Crystal record: Sr2NiP2O8 (C2/m)

The starting structure is that of Sr2CuP2O8 (C2/m), with Cu replaced by Ni.

Method
VASP relaxed the atoms and the lattice in PBE+U, with PBE PAW potentials (O, P, Ni_pv, Sr_sv), a 520 eV cutoff, Gaussian smearing of 0.05 eV, U = 6.2 eV on Ni d and 4×3×3 k-points along the computed cell's own vectors. r2SCAN was run once at that geometry, with no U, from the same starting spins. The spins are collinear and spin–orbit coupling is left out, so no moment has an orbital part. An atom's moment is the part within a sphere round it, so the atoms' moments needn't add up to the cell's. In a test, such moments on V to Ni lay typically 0.2 to 0.4 μB from measured ordered moments. In a test, a search of spin orders like the one below ended with antiparallel spins for three in four known antiferromagnets, and with parallel ones for seven in eight ferromagnets.

Computing times, on virtual CPUs of a shared Intel Xeon server
Method | k-points | Work | Runs | Total CPU time
PBE+U (VASP) | 4×3×3 | 1 cell of 26 atoms, relaxed | 9 | 61 h
r2SCAN (VASP) | 4×3×3 | 1 cell of 26 atoms, fixed geometry | 1 | 2.8 h
A total includes any relaxation, mostly from another method's geometry, and further runs for band edges, spin states, other properties or references, whose cells and meshes can differ.

The PBE+U formation energy is against the pure elements, each relaxed by the same method but with no U on Ni. It includes the fitted corrections of Wang et al. (2021) that the Materials Project uses: −0.687 eV for each O and −2.541 eV for each Ni. In a test on known compounds, such values lay typically 0.05 eV per atom from measured enthalpies, and over 0.18 in one case of ten. It doesn't show whether the crystal is stable against other compounds.

Results
Net spin moment of the 26-atom cell: PBE+U gives 0.00 μB, r2SCAN gives 0.00 μB
Formation energy: PBE+U gives −2.923 eV/atom
Volume: PBE+U gives 14.78 Å³ per atom

In PBE+U the state given has antiparallel spins that cancel, and a gap at the computed k-points. Its spins started with sizes of 3 μB on Ni. The cell was doubled to hold this order. The crystal was first relaxed from a start with parallel spins, and two other patterns of signs were then tried at that geometry. The lower lay 4 meV per atom of Ni below the first state, so it was relaxed in its turn and is the one given. The first had parallel spins, with a net moment of 4.00 μB for this cell. So small a difference leaves the true order open. The relaxation kept the symmetry of the atoms and their starting spins. Any distortions of under 0.02 Å were then averaged out.

Structure
The crystal is monoclinic (C2/m). Its 26-atom cell in JSON:
{"lattice_angstrom": [[-5.8292, 2.5854, -0.0043], [-3.9496, -2.5854, -6.3767], [-1.8796, -5.1708, 6.3724]], "species": ["O", "O", "O", "O", "O", "O", "O", "O", "O", "O", "O", "O", "O", "O", "O", "O", "P", "P", "P", "P", "Ni", "Ni", "Sr", "Sr", "Sr", "Sr"], "fractional": [[0.2053, 0.53, 0.0941], [0.5382, 0.7265, 0.1624], [0.7947, 0.47, 0.9059], [0.4618, 0.2735, 0.8376], [0.9775, 0.5676, 0.7049], [0.3403, 0.5594, 0.3904], [0.6597, 0.4406, 0.6096], [0.0225, 0.4324, 0.2951], [0.7053, 0.03, 0.5941], [0.0382, 0.2265, 0.6624], [0.2947, 0.97, 0.4059], [0.9618, 0.7735, 0.3376], [0.4775, 0.0676, 0.2049], [0.8403, 0.0594, 0.8904], [0.1597, 0.9406, 0.1096], [0.5225, 0.9324, 0.7951], [0.8617, 0.4274, 0.7171], [0.1383, 0.5726, 0.2829], [0.3617, 0.9274, 0.2171], [0.6383, 0.0726, 0.7829], [0.5, 0.5, 0.0], [0.0, 0.0, 0.5], [0.851, 0.806, 0.0225], [0.149, 0.194, 0.9775], [0.351, 0.306, 0.5225], [0.649, 0.694, 0.4775]]}

Spin moments in μB, in the same order of atoms:
PBE+U: 0.02 0.02 0.02 0.02 0.00 0.00 0.00 0.00 −0.02 −0.02 −0.02 −0.02 0.00 0.00 0.00 0.00 0.00 0.00 0.00 0.00 1.80 −1.80 0.00 0.00 0.00 0.00
r2SCAN: 0.04 0.04 0.04 0.04 0.00 0.00 0.00 0.00 −0.04 −0.04 −0.04 −0.04 0.00 0.00 0.00 0.00 0.00 0.00 0.00 0.00 1.70 −1.70 0.00 0.00 0.00 0.00